Relaxed structures: Pt2AuCu

Films of Pt2AuCu with (11-20) faces were cut to different thicknesses. Each has the bulk's composition, and bare surfaces. Indices refer to the conventional cell of the ordered crystal (P63/mmc). The in-plane lattice was held at the bulk's, and all atoms relaxed.

Pt2AuCu (P63/mmc), relaxed in PBEsol:
{"group": "P6_3/mmc", "cell": {"a": 2.747, "c": 18.027}, "sites": [["Au", "2c", "1/3", "2/3", 0.25], ["Cu", "2a", 0, 0, 0], ["Pt", "4f", "1/3", "2/3", 0.615]]}

The (11-20) surface of Pt2AuCu (P63/mmc), 4.1 Å film, relaxed in r2SCAN:
24
Lattice="18.1747 0 0 0 4.7859 0 0 0 15.7466" pbc="T T F"
Au 13.631 0.344 6.432
Au 4.544 4.442 6.432
Pt 2.133 0.984 6.612
Pt 6.954 0.984 6.612
Pt 11.221 3.802 6.612
Pt 16.041 3.802 6.612
Cu 0 2.393 6.676
Cu 9.087 2.393 6.676
Cu 0 0 7.873
Cu 9.087 0 7.873
Pt 11.218 1.405 7.873
Pt 16.044 1.405 7.873
Au 4.544 2.061 7.873
Au 13.631 2.725 7.873
Pt 2.13 3.381 7.873
Pt 6.957 3.381 7.873
Pt 2.133 0.984 9.134
Pt 6.954 0.984 9.134
Cu 0 2.393 9.071
Cu 9.087 2.393 9.071
Pt 11.221 3.802 9.134
Pt 16.041 3.802 9.134
Au 13.631 0.344 9.315
Au 4.544 4.442 9.315

The (11-20) surface of Pt2AuCu (P63/mmc), 4.1 Å film, relaxed in PBEsol:
24
Lattice="18.0268 0 0 0 4.7572 0 0 0 15.7466" pbc="T T F"
Au 13.52 0.378 6.45
Au 4.507 4.379 6.45
Pt 2.126 0.971 6.608
Pt 6.887 0.971 6.608
Pt 11.139 3.786 6.608
Pt 15.901 3.786 6.608
Cu 0 2.379 6.678
Cu 9.013 2.379 6.678
Cu 0 0 7.873
Cu 9.013 0 7.873
Pt 11.142 1.402 7.873
Pt 15.898 1.402 7.873
Au 4.507 2.008 7.873
Au 13.52 2.749 7.873
Pt 2.129 3.355 7.873
Pt 6.885 3.355 7.873
Pt 2.126 0.971 9.139
Pt 6.887 0.971 9.139
Cu 0 2.379 9.069
Cu 9.013 2.379 9.069
Pt 11.139 3.786 9.139
Pt 15.901 3.786 9.139
Au 13.52 0.378 9.296
Au 4.507 4.379 9.296

The (11-20) surface of Pt2AuCu (P63/mmc), 5.5 Å film, relaxed in r2SCAN:
32
Lattice="18.1747 0 0 0 4.7859 0 0 0 17.1198" pbc="T T F"
Au 13.631 0.43 6.424
Au 4.544 4.355 6.424
Pt 2.135 0.957 6.638
Pt 6.953 0.957 6.638
Pt 11.222 3.829 6.638
Pt 16.04 3.829 6.638
Cu 0 2.393 6.779
Cu 9.087 2.393 6.779
Au 4.544 1.962 7.697
Au 13.631 2.824 7.697
Cu 0 0 7.774
Cu 9.087 0 7.774
Pt 11.222 1.429 7.782
Pt 16.04 1.429 7.782
Pt 2.135 3.357 7.782
Pt 6.953 3.357 7.782
Pt 2.135 0.964 9.338
Pt 6.953 0.964 9.338
Cu 0 2.393 9.346
Cu 9.087 2.393 9.346
Pt 11.222 3.822 9.338
Pt 16.04 3.822 9.338
Au 13.631 0.431 9.423
Au 4.544 4.355 9.423
Cu 0 0 10.341
Cu 9.087 0 10.341
Pt 11.222 1.436 10.482
Pt 16.04 1.436 10.482
Pt 2.135 3.35 10.482
Pt 6.953 3.35 10.482
Au 4.544 1.962 10.696
Au 13.631 2.823 10.696

The (11-20) surface of Pt2AuCu (P63/mmc), 5.5 Å film, relaxed in PBEsol:
32
Lattice="18.0268 0 0 0 4.7572 0 0 0 17.1198" pbc="T T F"
Au 13.52 0.454 6.452
Au 4.507 4.303 6.452
Pt 2.126 0.945 6.641
Pt 6.888 0.945 6.641
Pt 11.139 3.812 6.641
Pt 15.901 3.812 6.641
Cu 0 2.379 6.788
Cu 9.013 2.379 6.788
Au 4.507 1.921 7.725
Au 13.52 2.836 7.725
Cu 0 0 7.787
Cu 9.013 0 7.787
Pt 11.144 1.425 7.796
Pt 15.896 1.425 7.796
Pt 2.13 3.332 7.796
Pt 6.883 3.332 7.796
Pt 2.13 0.953 9.324
Pt 6.883 0.953 9.324
Cu 0 2.379 9.333
Cu 9.013 2.379 9.333
Pt 11.144 3.804 9.324
Pt 15.896 3.804 9.324
Au 13.52 0.458 9.395
Au 4.507 4.3 9.395
Cu 0 0 10.332
Cu 9.013 0 10.332
Pt 11.139 1.433 10.479
Pt 15.901 1.433 10.479
Pt 2.126 3.324 10.479
Pt 6.888 3.324 10.479
Au 4.507 1.924 10.667
Au 13.52 2.833 10.667

The (11-20) surface of Pt2AuCu (P63/mmc), 6.9 Å film, relaxed in r2SCAN:
40
Lattice="18.1747 0 0 0 4.7859 0 0 0 18.4931" pbc="T T F"
Au 13.631 0.433 6.383
Au 4.544 4.353 6.383
Pt 2.123 0.932 6.668
Pt 6.965 0.932 6.668
Pt 11.21 3.854 6.668
Pt 16.052 3.854 6.668
Cu 0 2.393 6.757
Cu 9.087 2.393 6.757
Au 4.544 1.952 7.664
Au 13.631 2.834 7.664
Cu 0 0 7.836
Cu 9.087 0 7.836
Pt 11.214 1.462 7.825
Pt 16.048 1.462 7.825
Pt 2.127 3.323 7.825
Pt 6.961 3.323 7.825
Au 13.631 0.506 9.247
Pt 2.106 0.918 9.247
Pt 6.982 0.918 9.247
Cu 0 2.393 9.247
Cu 9.087 2.393 9.247
Pt 11.193 3.867 9.247
Pt 16.069 3.867 9.247
Au 4.544 4.28 9.247
Cu 0 0 10.657
Cu 9.087 0 10.657
Pt 11.214 1.462 10.668
Pt 16.048 1.462 10.668
Pt 2.127 3.323 10.668
Pt 6.961 3.323 10.668
Au 4.544 1.952 10.829
Au 13.631 2.834 10.829
Cu 0 2.393 11.736
Cu 9.087 2.393 11.736
Pt 2.123 0.932 11.825
Pt 6.965 0.932 11.825
Pt 11.21 3.854 11.825
Pt 16.052 3.854 11.825
Au 13.631 0.433 12.111
Au 4.544 4.353 12.111

The (11-20) surface of Pt2AuCu (P63/mmc), 6.9 Å film, relaxed in PBEsol:
40
Lattice="18.0268 0 0 0 4.7572 0 0 0 18.4931" pbc="T T F"
Au 13.52 0.461 6.413
Au 4.507 4.296 6.413
Pt 2.114 0.921 6.674
Pt 6.899 0.921 6.674
Pt 11.128 3.836 6.674
Pt 15.913 3.836 6.674
Cu 0 2.379 6.77
Cu 9.013 2.379 6.77
Au 4.507 1.907 7.705
Au 13.52 2.85 7.705
Pt 11.136 1.456 7.834
Pt 15.904 1.456 7.834
Pt 2.123 3.301 7.834
Pt 6.891 3.301 7.834
Cu 0 0 7.859
Cu 9.013 0 7.859
Au 13.52 0.526 9.247
Pt 2.103 0.915 9.247
Pt 6.91 0.915 9.247
Cu 0 2.379 9.247
Cu 9.013 2.379 9.247
Pt 11.116 3.842 9.247
Pt 15.924 3.842 9.247
Au 4.507 4.231 9.247
Cu 0 0 10.634
Cu 9.013 0 10.634
Pt 11.136 1.456 10.659
Pt 15.904 1.456 10.659
Pt 2.123 3.301 10.659
Pt 6.891 3.301 10.659
Au 4.507 1.907 10.788
Au 13.52 2.85 10.788
Cu 0 2.379 11.723
Cu 9.013 2.379 11.723
Pt 2.114 0.921 11.819
Pt 6.899 0.921 11.819
Pt 11.128 3.836 11.819
Pt 15.913 3.836 11.819
Au 13.52 0.461 12.08
Au 4.507 4.296 12.08
